Relaxed structures: In3Ga3Se4Te2

In a sheet of In3Ga3Se4Te2, a fraction x of the Ga atoms was replaced by Al. Every composition used one cell of 12 atoms with 3 of these sites, and the atoms and the in-plane lattice relaxed.

A sheet of In3Ga3Se4Te2, relaxed in r2SCAN (VASP):
12
Lattice="10.56 0.0039 0 -0.7596 3.9288 0 0 0 18.4987" pbc="T T F"
Te 9.036 1.747 6.483
Se 5.144 3.032 6.838
Se 2.4 0.464 6.855
In 0.057 0.011 8.025
Ga 3.021 2.622 7.952
In 6.732 1.302 8.074
In 2.927 2.604 10.574
Ga 9.798 3.932 10.643
Ga 6.884 1.331 10.692
Se 9.102 1.76 11.708
Se 2.104 0.407 11.839
Te 5.372 3.076 12.009

A sheet of In3Ga3Se4Te2, relaxed in PBEsol (GPAW):
12
Lattice="10.4587 0.0031 0 -0.7526 3.8924 0 0 0 18.4987" pbc="T T F"
Te 8.953 1.731 6.492
Se 2.364 0.457 6.833
Se 5.104 3.006 6.822
In 0.057 0.011 8.04
Ga 2.982 2.596 7.966
In 6.67 1.29 8.074
In 2.902 2.58 10.568
Ga 9.702 3.895 10.638
Ga 6.812 1.317 10.67
Se 9.013 1.743 11.733
Se 2.101 0.406 11.853
Te 5.313 3.046 12.006

A sheet of In3Ga3Se4Te2, relaxed in r2SCAN+rVV10 (VASP):
12
Lattice="10.4982 0.0017 0 -0.7559 3.9098 0 0 0 18.4987" pbc="T T F"
Te 8.995 1.739 6.482
Se 2.387 0.462 6.849
Se 5.121 3.018 6.832
In 0.061 0.012 8.04
Ga 3.004 2.609 7.951
In 6.702 1.296 8.074
In 2.908 2.59 10.566
Ga 9.728 3.909 10.65
Ga 6.832 1.321 10.681
Se 9.039 1.748 11.717
Se 2.092 0.404 11.843
Te 5.336 3.06 12.01

A sheet of In3AlGa2Se4Te2, relaxed in r2SCAN (VASP):
12
Lattice="10.553 0.0073 0 -0.7578 3.9196 0 0 0 18.5209" pbc="T T F"
Te 9.064 1.752 6.49
Se 5.142 3.027 6.836
Se 2.377 0.46 6.855
Ga 3.009 2.615 7.927
In 6.758 1.306 8.042
In 0.045 0.009 8.101
In 2.922 2.598 10.551
Ga 6.86 1.326 10.663
Al 0.005 0.001 10.768
Se 9.087 1.757 11.733
Se 2.116 0.409 11.866
Te 5.363 3.07 12

A sheet of In3AlGa2Se4Te2, relaxed in PBEsol (GPAW):
12
Lattice="10.4431 0.0048 0 -0.7508 3.8833 0 0 0 18.5209" pbc="T T F"
Te 8.975 1.735 6.495
Se 2.338 0.452 6.827
Se 5.099 3 6.822
Ga 2.965 2.588 7.939
In 6.691 1.294 8.046
In 0.047 0.009 8.106
In 2.887 2.572 10.545
Ga 6.789 1.313 10.647
Al 0.006 0.001 10.757
Se 8.991 1.738 11.767
Se 2.113 0.408 11.885
Te 5.295 3.038 11.995

A sheet of In3AlGa2Se4Te2, relaxed in r2SCAN+rVV10 (VASP):
12
Lattice="10.4922 0.0047 0 -0.7544 3.9018 0 0 0 18.5209" pbc="T T F"
Te 9.016 1.743 6.489
Se 2.359 0.456 6.845
Se 5.109 3.012 6.83
Ga 2.979 2.6 7.928
In 6.718 1.299 8.042
In 0.045 0.009 8.11
In 2.907 2.586 10.545
Ga 6.817 1.318 10.656
Al 0.01 0.002 10.772
Se 9.034 1.747 11.738
Se 2.115 0.409 11.874
Te 5.331 3.055 12.001

A sheet of In3Al2GaSe4Te2, relaxed in r2SCAN (VASP):
12
Lattice="10.5396 -0.0002 0 -0.7596 3.9291 0 0 0 18.4868" pbc="T T F"
Te 8.996 1.739 6.492
Se 2.387 0.461 6.823
Se 5.167 3.037 6.809
Al 3.039 2.625 7.802
In 0.03 0.006 8.024
In 6.702 1.296 8.145
In 2.899 2.598 10.478
Ga 0.025 0.005 10.646
Al 6.886 1.331 10.815
Se 9.1 1.759 11.72
Se 2.121 0.41 11.823
Te 5.317 3.066 12.043

A sheet of In3Al3Se4Te2, relaxed in r2SCAN (VASP):
12
Lattice="10.534 0.0035 0 -0.7578 3.9197 0 0 0 18.4527" pbc="T T F"
Te 9.018 1.744 6.473
Se 2.364 0.457 6.793
Se 5.167 3.032 6.778
Al 3.028 2.619 7.743
In 0.017 0.003 8.068
In 6.725 1.3 8.091
In 2.897 2.593 10.426
Al 0.033 0.006 10.738
Al 6.866 1.327 10.763
Se 9.086 1.757 11.715
Se 2.135 0.413 11.818
Te 5.309 3.06 12.008

A sheet of In3Al3Se4Te2, relaxed in PBEsol (GPAW):
12
Lattice="10.4058 -0.0005 0 -0.7501 3.8797 0 0 0 18.4527" pbc="T T F"
Te 8.914 1.723 6.479
Se 2.323 0.449 6.76
Se 5.115 3.001 6.751
Al 2.984 2.589 7.763
In 0.027 0.005 8.075
In 6.641 1.284 8.084
In 2.861 2.566 10.43
Al 0.033 0.006 10.729
Al 6.774 1.31 10.739
Se 2.13 0.412 11.84
Se 8.971 1.734 11.751
Te 5.227 3.023 12.013

A sheet of In3Al3Se4Te2, relaxed in r2SCAN+rVV10 (VASP):
12
Lattice="10.4772 0.0024 0 -0.7542 3.9008 0 0 0 18.4527" pbc="T T F"
Te 8.975 1.735 6.474
Se 2.347 0.454 6.782
Se 5.145 3.018 6.768
Al 3.012 2.606 7.739
In 0.02 0.004 8.079
In 6.691 1.294 8.092
In 2.88 2.58 10.416
Al 0.033 0.006 10.744
Al 6.824 1.319 10.759
Se 9.034 1.747 11.727
Se 2.131 0.412 11.823
Te 5.271 3.042 12.01
